Cubic ZrRuZnIn from first principles

This crystal was modelled from ZrCoZnIn (F-43m) by replacing Co by Ru.

We optimised the atoms and lattice with plane-wave r2SCAN in our DFT code, keeping the symmetry. For comparison we relaxed it with PBEsol (our DFT code).

Computing times, on virtual CPUs of a shared AMD EPYC server
Method | k-points | One run
r2SCAN (our DFT code) | 11×11×11 | 37 s on 1 CPU
PBEsol (our DFT code) | 11×11×11 | 24 s on 1 CPU
r2SCAN-L (VASP) | 11×11×11 | not given
MS2 (VASP) | 11×11×11 | not given
HSE06 (our DFT code) | 9×9×9 | 72 s on 4 CPUs
PBEsol+DMFT (w2dynamics) | 16×16×16 | not given
One run is the wall time to compute the 4-atom cell from scratch, at fixed geometry with those k-points, plus any analysis of its bands, orbitals and charges, which differs between methods. DMFT's k-points and times are for primitive cells, which can have fewer atoms, and one run covers its bands and all the iterations of its loop.

The plasma energy is the unscreened one, from the bands' slopes on the Fermi surface, which was sampled on a fine grid of its own, and not on the k-mesh. It is not the plasmon's energy, which is shifted by transitions between bands. Among metals that have been measured, Drude fits to optical data mostly come within 10% of such values for simple and noble metals. They are up to about 40% lower for transition metals and their compounds, and lower still for strongly correlated ones. The product ρλ of resistivity and mean free path follows from the Fermi surface alone, which was sampled on a fine grid of its own, and not on the k-mesh. It assumes one mean free path λ for all electrons, and gives neither ρ nor λ by itself. The smaller it is, the less resistivity a thin film's or wire's surfaces add. As a guide to real films it is rough: among metals that have been measured, fits to resistivity against thickness match it for some, and are larger for most, at times tenfold.

The crystal is cubic (F-43m). Its primitive cell in fractional coordinates:
a, b, c = 4.606, 4.606, 4.606 Å; α, β, γ = 60°, 60°, 60°
Ru 0.75 0.75 0.75
Zn 0.25 0.25 0.25
Zr 0 0 0
In 0.5 0.5 0.5

Property | Method and value
Formation energy (eV/atom) | r2SCAN gives −0.280, PBEsol gives −0.224
Volume per atom (Å³) | r2SCAN gives 17.27, PBEsol gives 16.93
Drude plasma energy (mean over directions), in eV | r2SCAN gives 4.06, PBEsol gives 4.00
Resistivity times mean free path, ρλ (mean over directions), in 10⁻¹⁶ Ω m² | r2SCAN gives 11.5, PBEsol gives 11.3

It has no band gap in r2SCAN, and the states at the Fermi level are mainly Zr d and Ru d. It has none in HSE06 either. Dynamical mean-field theory (PBEsol+DMFT in w2dynamics; U = 4.7 eV and J = 0.62 eV on Ru d) describes the paramagnet at 600 K. Such results depend on U and J. The paramagnet is a Fermi liquid. It has a mass enhancement of 1.1 and no large unscreened d moment.

At 0 K, PBEsol finds an imaginary vibration in a supercell of 256 atoms, which may only come from too few k-points.